Crystal record: Nb2VPd7Ni2 (Pmmn)

The starting structure is that of NbPd3 (Pmmn), with the Pd on one of its sites replaced by Ni, and the Nb on one of its sites replaced by V.

VASP relaxed the atoms and the lattice in PBE, with PBE PAW potentials (V_pv, Ni_pv, Nb_pv, Pd), a 520 eV cutoff, Gaussian smearing of 0.1 eV and 5×2×6 k-points along the computed cell's own vectors. The spins are collinear and spin–orbit coupling is left out, so no moment has an orbital part. An atom's moment is the part within a sphere round it, so the atoms' moments needn't add up to the cell's. In a test, such moments on V to Ni lay typically 0.2 to 0.4 μB from measured ordered moments. In a test, a search of spin orders like the one below ended with antiparallel spins for three in four known antiferromagnets, and with parallel ones for seven in eight ferromagnets.

Computing times, on virtual CPUs of a shared server
Method | k-points | Work | Runs | Total CPU time
PBE (VASP) | 5×2×6 | 1 cell of 24 atoms, relaxed | 3 | 5.5 h
A total includes any relaxation, mostly from another method's geometry, and further runs for band edges, spin states, other properties or references, whose cells and meshes can differ.

The PBE formation energy is against the pure elements, each relaxed by the same method, and has no fitted corrections. In a test on known compounds, such values lay typically 0.05 eV per atom from measured enthalpies, and over 0.18 in one case of ten. It doesn't show whether the crystal is stable against other compounds.

The crystal is orthorhombic (Pmmn). Its 24-atom cell in extended XYZ format, in Å:
24
Lattice="5.4723 0 0 0 13.3694 0 0 0 4.8193" pbc="T T T"
V 0 0 0.026
V 2.736 6.685 4.793
Ni 4.077 6.685 2.483
Ni 4.132 0 2.337
Ni 1.341 0 2.337
Ni 1.395 6.685 2.483
Nb 2.736 11.216 3.156
Nb 0 8.838 1.663
Nb 0 4.531 1.663
Nb 2.736 2.154 3.156
Pd 4.116 11.154 0.811
Pd 4.092 4.469 4.009
Pd 4.116 2.215 0.811
Pd 1.356 11.154 0.811
Pd 4.092 8.9 4.009
Pd 2.736 8.76 1.609
Pd 1.356 2.215 0.811
Pd 0 2.076 3.211
Pd 1.38 8.9 4.009
Pd 2.736 0 4.706
Pd 2.736 4.609 1.609
Pd 1.38 4.469 4.009
Pd 0 11.294 3.211
Pd 0 6.685 0.114

Spin moments in μB, in the same order of atoms:
PBE: 0.65 0.65 −0.04 −0.04 −0.04 −0.04 −0.02 −0.02 −0.02 −0.02 −0.01 −0.01 −0.01 −0.01 −0.01 0.00 −0.01 0.00 −0.01 −0.02 0.00 −0.01 0.00 −0.02

Property | Method and value
Net spin moment of the 24-atom cell | PBE gives 1.04 μB
Formation energy | PBE gives −0.317 eV/atom
Volume | PBE gives 14.69 Å³ per atom

In PBE the state given has parallel spins, and no gap or one of under 0.1 eV. Its spins started with sizes of 2.5 μB on V and 1.5 μB on Ni. The crystal was first relaxed from a start with parallel spins, and one other pattern of signs was then tried at that geometry. The first state is the one given. The other had antiparallel spins that cancel, and lay within 1 meV per atom of V of it, above or below. So small a difference leaves the true order open. The relaxation kept the symmetry of the atoms and their starting spins. Any distortions of under 0.02 Å were then averaged out.